Computed properties of BiGaSeTe2 (R-3m)

This crystal was built from BiSbSeTe2 (R-3m; itself made from Sb2SeTe2 by substitution) by replacing Sb by Ga.

Method
Structure relaxed by r2SCAN+rVV10 in a DFT program. Relaxed separately: rVV10.

Computing times, on virtual CPUs of a shared AMD EPYC server
Method | k-points | One run
r2SCAN+rVV10 | 9×9×9 | 1.7 min on 2 CPUs
rVV10 | 9×9×9 | 73 s on 2 CPUs
r2SCAN | 9×9×9 | 2.3 min on 8 CPUs
HSE06 | 9×9×9 | 93 s on 16 CPUs
One run is the wall time to compute the 10-atom cell from scratch, at fixed geometry with those k-points, plus any analysis of its bands, orbitals and charges, which differs between methods.

A machine-learned potential finds that this structure, once disturbed, distorts and gains at least 55 meV per atom. The density of states is a broadened average over interpolated bands, and can be 20% or more from the value at the Fermi level itself.

Structure
The crystal is trigonal (R-3m). Its primitive cell in JSON:
{"lattice_angstrom": [[2.0538, 3.5572, 0.0], [-2.0538, 3.5572, 0.0], [0.0, -2.3715, 20.0451]], "species": ["Se", "Se", "Ga", "Ga", "Te", "Te", "Te", "Te", "Bi", "Bi"], "fractional": [[0.244, 0.244, 0.7321], [0.756, 0.756, 0.2679], [0.4504, 0.4504, 0.3512], [0.5496, 0.5496, 0.6488], [0.1392, 0.1392, 0.4177], [0.3599, 0.3599, 0.0797], [0.6401, 0.6401, 0.9203], [0.8608, 0.8608, 0.5823], [0.0573, 0.0573, 0.1719], [0.9427, 0.9427, 0.8281]]}

Stability
At 0 K, r2SCAN+rVV10 finds it unstable, with imaginary vibration at the zone centre (down to 44i cm⁻¹).

Properties
Method | Formation energy (eV/atom) | Volume per atom (Å³) | Density of states at E_F (states/eV per atom) | Highest phonon at Γ (cm⁻¹)
r2SCAN+rVV10 | −0.285 | 29.29 | 0.05 | 190
rVV10 | −0.224 | 30.39 | 0.15 | 163

It has no band gap in r2SCAN+rVV10.